Relaxed structures: Pd2AgZn

One point defect at a time was put into Pd2AgZn: Zn vacancy; Ag-on-Pd antisite; Pd-on-Ag antisite. The perfect cell has 32 atoms. Its lattice was held, and the atoms relaxed.

Pd2AgZn (Fm-3m), relaxed in vdW-DF2 (VASP):
{"group": "Fm-3m", "cell": {"a": 6.515}, "sites": [["Ag", "4a", 0, 0, 0], ["Pd", "8c", 0.25, 0.25, 0.25], ["Zn", "4b", 0, 0, 0.5]]}

A neutral Zn vacancy in Pd2AgZn (Fm-3m), 32-atom cell, relaxed in r2SCAN (our DFT code):
{"group": "Fm-3m", "cell": {"a": 12.441}, "sites": [["Ag", "8c", 0.25, 0.25, 0.25], ["Ag", "24e", 0, 0, 0.2522], ["Pd", "32f", 0.1245, 0.1245, 0.1245], ["Pd", "32f", 0.1256, 0.1256, 0.3744], ["Zn", "4a", 0, 0, 0], ["Zn", "24d", 0, 0.25, 0.25]]}

A neutral Zn vacancy in Pd2AgZn (Fm-3m), 32-atom cell, relaxed in PBEsol (our DFT code):
{"group": "Fm-3m", "cell": {"a": 12.347}, "sites": [["Ag", "8c", 0.25, 0.25, 0.25], ["Ag", "24e", 0, 0, 0.2516], ["Pd", "32f", 0.1247, 0.1247, 0.1247], ["Pd", "32f", 0.125, 0.125, 0.375], ["Zn", "4a", 0, 0, 0], ["Zn", "24d", 0, 0.25, 0.25]]}

A neutral Zn vacancy in Pd2AgZn (Fm-3m), 32-atom cell, relaxed in vdW-DF2 (VASP):
{"group": "Fm-3m", "cell": {"a": 13.029}, "sites": [["Ag", "8c", 0.25, 0.25, 0.25], ["Ag", "24e", 0, 0, 0.2543], ["Pd", "32f", 0.1239, 0.1239, 0.1239], ["Pd", "32f", 0.1267, 0.1267, 0.3733], ["Zn", "4a", 0, 0, 0], ["Zn", "24d", 0, 0.25, 0.25]]}

A neutral Zn vacancy in Pd2AgZn (Fm-3m), 32-atom cell, relaxed in r2SCAN+SOC (our DFT code):
{"group": "Fm-3m", "cell": {"a": 12.44}, "sites": [["Ag", "8c", 0.25, 0.25, 0.25], ["Ag", "24e", 0, 0, 0.2522], ["Pd", "32f", 0.1246, 0.1246, 0.1246], ["Pd", "32f", 0.1256, 0.1256, 0.3744], ["Zn", "4a", 0, 0, 0], ["Zn", "24d", 0, 0.25, 0.25]]}

A neutral Ag-on-Pd antisite in Pd2AgZn (Fm-3m), 32-atom cell, relaxed in r2SCAN (our DFT code):
{"group": "F-43m", "cell": {"a": 12.441}, "sites": [["Ag", "4a", 0, 0, 0], ["Ag", "16e", 0.1247, 0.1247, 0.6247], ["Ag", "16e", 0.1254, 0.1254, 0.1254], ["Pd", "4b", 0, 0, 0.5], ["Pd", "4c", 0.25, 0.25, 0.25], ["Pd", "4d", 0.25, 0.25, 0.75], ["Pd", "24f", 0, 0, 0.2492], ["Pd", "24g", 0.0002, 0.25, 0.25], ["Zn", "16e", 0.1249, 0.1249, 0.3751], ["Zn", "16e", 0.128, 0.128, 0.872]]}

A neutral Ag-on-Pd antisite in Pd2AgZn (Fm-3m), 32-atom cell, relaxed in PBEsol (our DFT code):
{"group": "F-43m", "cell": {"a": 12.347}, "sites": [["Ag", "4a", 0, 0, 0], ["Ag", "16e", 0.1248, 0.1248, 0.6248], ["Ag", "16e", 0.1253, 0.1253, 0.1253], ["Pd", "4b", 0, 0, 0.5], ["Pd", "4c", 0.25, 0.25, 0.25], ["Pd", "4d", 0.25, 0.25, 0.75], ["Pd", "24f", 0, 0, 0.2495], ["Pd", "24g", 0.0002, 0.25, 0.25], ["Zn", "16e", 0.1248, 0.1248, 0.3752], ["Zn", "16e", 0.1276, 0.1276, 0.8724]]}

A neutral Ag-on-Pd antisite in Pd2AgZn (Fm-3m), 32-atom cell, relaxed in vdW-DF2 (VASP):
{"group": "F-43m", "cell": {"a": 13.029}, "sites": [["Ag", "4a", 0, 0, 0], ["Ag", "16e", 0.1245, 0.1245, 0.6245], ["Ag", "16e", 0.1255, 0.1255, 0.1255], ["Pd", "4b", 0, 0, 0.5], ["Pd", "4c", 0.25, 0.25, 0.25], ["Pd", "4d", 0.25, 0.25, 0.75], ["Pd", "24f", 0, 0, 0.2489], ["Pd", "24g", 0.0002, 0.25, 0.25], ["Zn", "16e", 0.1248, 0.1248, 0.3752], ["Zn", "16e", 0.1289, 0.1289, 0.8711]]}

A neutral Ag-on-Pd antisite in Pd2AgZn (Fm-3m), 32-atom cell, relaxed in r2SCAN+SOC (our DFT code):
{"group": "F-43m", "cell": {"a": 12.44}, "sites": [["Ag", "4a", 0, 0, 0], ["Ag", "16e", 0.1247, 0.1247, 0.6247], ["Ag", "16e", 0.1254, 0.1254, 0.1254], ["Pd", "4b", 0, 0, 0.5], ["Pd", "4c", 0.25, 0.25, 0.25], ["Pd", "4d", 0.25, 0.25, 0.75], ["Pd", "24f", 0, 0, 0.2493], ["Pd", "24g", 0.0002, 0.25, 0.25], ["Zn", "16e", 0.1249, 0.1249, 0.3751], ["Zn", "16e", 0.128, 0.128, 0.872]]}

A neutral Pd-on-Ag antisite in Pd2AgZn (Fm-3m), 32-atom cell, relaxed in r2SCAN (our DFT code):
{"group": "Fm-3m", "cell": {"a": 12.441}, "sites": [["Ag", "4b", 0, 0, 0.5], ["Ag", "24d", 0, 0.25, 0.25], ["Pd", "4a", 0, 0, 0], ["Pd", "32f", 0.1246, 0.1246, 0.1246], ["Pd", "32f", 0.1247, 0.1247, 0.3752], ["Zn", "8c", 0.25, 0.25, 0.25], ["Zn", "24e", 0, 0, 0.2473]]}

A neutral Pd-on-Ag antisite in Pd2AgZn (Fm-3m), 32-atom cell, relaxed in PBEsol (our DFT code):
{"group": "Fm-3m", "cell": {"a": 12.347}, "sites": [["Ag", "4b", 0, 0, 0.5], ["Ag", "24d", 0, 0.25, 0.25], ["Pd", "4a", 0, 0, 0], ["Pd", "32f", 0.1245, 0.1245, 0.1245], ["Pd", "32f", 0.1248, 0.1248, 0.3752], ["Zn", "8c", 0.25, 0.25, 0.25], ["Zn", "24e", 0, 0, 0.2479]]}

A neutral Pd-on-Ag antisite in Pd2AgZn (Fm-3m), 32-atom cell, relaxed in vdW-DF2 (VASP):
{"group": "Fm-3m", "cell": {"a": 13.029}, "sites": [["Ag", "4b", 0, 0, 0.5], ["Ag", "24d", 0, 0.25, 0.25], ["Pd", "4a", 0, 0, 0], ["Pd", "32f", 0.1247, 0.1247, 0.3753], ["Pd", "32f", 0.1247, 0.1247, 0.1247], ["Zn", "8c", 0.25, 0.25, 0.25], ["Zn", "24e", 0, 0, 0.2466]]}

A neutral Pd-on-Ag antisite in Pd2AgZn (Fm-3m), 32-atom cell, relaxed in r2SCAN+SOC (our DFT code):
{"group": "Fm-3m", "cell": {"a": 12.44}, "sites": [["Ag", "4b", 0, 0, 0.5], ["Ag", "24d", 0, 0.25, 0.25], ["Pd", "4a", 0, 0, 0], ["Pd", "32f", 0.1246, 0.1246, 0.1246], ["Pd", "32f", 0.1248, 0.1248, 0.3752], ["Zn", "8c", 0.25, 0.25, 0.25], ["Zn", "24e", 0, 0, 0.2474]]}
